Relaxed structures: Th

Films of Th with (110) faces were cut to different thicknesses. Each has the bulk's composition, and bare surfaces. The in-plane lattice was held at the bulk's, and all atoms relaxed.

The (110) surface of Th (Fm-3m), 5.3 Å film, relaxed in r2SCAN:
3
Lattice="3.578 0 0 0 5.0601 0 0 0 16.5069" pbc="T T F"
Th 1.789 2.53 6.555
Th 0 0 8.253
Th 1.789 2.53 9.952

The (110) surface of Th (Fm-3m), 5.3 Å film, relaxed in PBEsol:
3
Lattice="3.5069 0 0 0 4.9595 0 0 0 16.5069" pbc="T T F"
Th 1.753 2.48 6.575
Th 0 0 8.253
Th 1.753 2.48 9.932

The (110) surface of Th (Fm-3m), 7.0 Å film, relaxed in r2SCAN:
4
Lattice="3.578 0 0 0 5.0601 0 0 0 18.2604" pbc="T T F"
Th 1.789 2.53 6.613
Th 0 0 8.153
Th 1.789 2.53 10.107
Th 0 0 11.648

The (110) surface of Th (Fm-3m), 7.0 Å film, relaxed in PBEsol:
4
Lattice="3.5069 0 0 0 4.9595 0 0 0 18.2604" pbc="T T F"
Th 1.753 2.48 6.653
Th 0 0 8.177
Th 1.753 2.48 10.083
Th 0 0 11.607

The (110) surface of Th (Fm-3m), 8.8 Å film, relaxed in r2SCAN:
5
Lattice="3.578 0 0 0 5.0601 0 0 0 20.0138" pbc="T T F"
Th 1.789 2.53 6.628
Th 0 0 8.229
Th 1.789 2.53 10.007
Th 0 0 11.785
Th 1.789 2.53 13.386

The (110) surface of Th (Fm-3m), 8.8 Å film, relaxed in PBEsol:
5
Lattice="3.5069 0 0 0 4.9595 0 0 0 20.0138" pbc="T T F"
Th 1.753 2.48 6.694
Th 0 0 8.256
Th 1.753 2.48 10.007
Th 0 0 11.758
Th 1.753 2.48 13.32

The (110) surface of Th (Fm-3m), 10.5 Å film, relaxed in r2SCAN:
6
Lattice="3.578 0 0 0 5.0601 0 0 0 21.7673" pbc="T T F"
Th 1.789 2.53 6.566
Th 0 0 8.195
Th 1.789 2.53 10.036
Th 0 0 11.732
Th 1.789 2.53 13.572
Th 0 0 15.201

The (110) surface of Th (Fm-3m), 10.5 Å film, relaxed in PBEsol:
6
Lattice="3.5069 0 0 0 4.9595 0 0 0 21.7673" pbc="T T F"
Th 1.753 2.48 6.646
Th 0 0 8.236
Th 1.753 2.48 10.045
Th 0 0 11.722
Th 1.753 2.48 13.531
Th 0 0 15.121
